Relaxed structures: ZrTe5

A uniaxial stress strained ZrTe5 along [100]. Positive strain is tensile. The atoms and the rest of the lattice relaxed, so that the only stress is the imposed one.

ZrTe5 (Cmcm), relaxed in PBE+D3(BJ) (VASP):
{"group": "Cmcm", "cell": {"a": 3.973, "b": 14.311, "c": 13.557}, "sites": [["Te", "4c", 0, 0.34, 0.25], ["Te", "8f", 0, 0.0672, 0.1469], ["Te", "8f", 0, 0.2073, 0.565], ["Zr", "4c", 0, 0.3165, 0.75]]}

ZrTe5 (Cmcm), +1% uniaxial strain along [100], relaxed in PBE+D3(BJ) (VASP):
{"group": "Cmcm", "cell": {"a": 4.012, "b": 14.295, "c": 13.519}, "sites": [["Te", "4c", 0, 0.3384, 0.25], ["Te", "8f", 0, 0.0666, 0.1467], ["Te", "8f", 0, 0.2079, 0.5651], ["Zr", "4c", 0, 0.3178, 0.75]]}

ZrTe5 (Cmcm), +2% uniaxial strain along [100], relaxed in PBE+D3(BJ) (VASP):
{"group": "Cmcm", "cell": {"a": 4.052, "b": 14.282, "c": 13.482}, "sites": [["Te", "4c", 0, 0.3368, 0.25], ["Te", "8f", 0, 0.066, 0.1465], ["Te", "8f", 0, 0.2084, 0.5652], ["Zr", "4c", 0, 0.3191, 0.75]]}

ZrTe5 (Cmcm), +3% uniaxial strain along [100], relaxed in PBE+D3(BJ) (VASP):
{"group": "Cmcm", "cell": {"a": 4.092, "b": 14.274, "c": 13.448}, "sites": [["Te", "4c", 0, 0.3354, 0.25], ["Te", "8f", 0, 0.0657, 0.1464], ["Te", "8f", 0, 0.2089, 0.5652], ["Zr", "4c", 0, 0.3198, 0.75]]}

ZrTe5 (Cmcm), +3% uniaxial strain along [100], other dimensions held, relaxed in PBE+D3(BJ) (VASP):
{"group": "Cmcm", "cell": {"a": 4.092, "b": 14.31, "c": 13.556}, "sites": [["Te", "4c", 0, 0.3356, 0.25], ["Te", "8f", 0, 0.0666, 0.1474], ["Te", "8f", 0, 0.2092, 0.5651], ["Zr", "4c", 0, 0.3189, 0.75]]}
